Orthorhombic Ta2TiVC4 from first principles

This crystal was derived from Ta2MoVC4 (Pmm2; itself made from WMoC2 by substitution) by replacing Mo by Ti.

The geometry is from PBEsol (our DFT code, 420 eV cutoff) under symmetry constraints. Single-point runs followed with the hybrid HISS (our DFT code). Values from r2SCAN (our DFT code) follow a separate relaxation.

Computing times, on virtual CPUs of a shared AMD EPYC server
Method | k-points | One run
PBEsol (our DFT code) | 13×7×8 | 71 s on 1 CPU
r2SCAN (our DFT code) | 13×7×8 | 98 s on 1 CPU
HISS (our DFT code) | 11×6×7 | 2.1 min on 4 CPUs
RPA@r2SCAN (VASP) | n/a | not given
One run is the wall time to compute the 8-atom cell from scratch, at fixed geometry with those k-points, plus any analysis of its bands, orbitals and charges, which differs between methods. The RPA's time for a cell covers about twenty starts of its program, on the primitive cell and several k-meshes, which count as one run.

The formation energy's elemental references include diamond-cubic C. HISS tends to make a metal's bands too wide and its moments too large, so a GGA is often nearer to measurement. HISS is a doubly range-separated hybrid on PBE, with exact exchange only at middle range. The density of states is a broadened average over interpolated bands, and can be 20% or more from the value at the Fermi level itself.

The crystal is orthorhombic (Pmm2). Its primitive cell in extended XYZ format, in Å:
8
Lattice="2.9772 0 0 0 5.5619 0 0 0 5.1149" pbc="T T T"
C 0 4.083 5.078
C 1.489 4.192 2.584
C 0 1.479 5.078
C 1.489 1.37 2.584
V 1.489 2.781 4.289
Ti 1.489 0 4.261
Ta 0 0 1.646
Ta 0 2.781 1.759

Property | Method and value
Formation energy (eV/atom) | PBEsol gives −0.176, r2SCAN gives −0.232
Volume per atom (Å³) | PBEsol gives 10.59, r2SCAN gives 10.80
Bulk modulus (GPa) | PBEsol gives 276
Density of states at E_F (states/eV per atom) | PBEsol gives 0.86, HISS gives 0.51, r2SCAN gives 0.75
Shear modulus (GPa) | PBEsol gives 84
Debye temperature from elasticity (K) | PBEsol gives 442
Highest phonon at Γ (cm⁻¹) | PBEsol gives 703

It has no band gap in PBEsol. It has none in HISS either.

At 0 K, PBEsol finds an imaginary vibration in a supercell of 128 atoms, which may only come from too few k-points. The RPA's numerical error is about 5 meV per atom in a crystal with a clear gap and 15 in one without, or at times three times that, so it doesn't resolve smaller differences. In RPA@r2SCAN (VASP), at the PBEsol geometry and so with some strain energy, this crystal's formation energy from the elements is −0.176 eV/atom.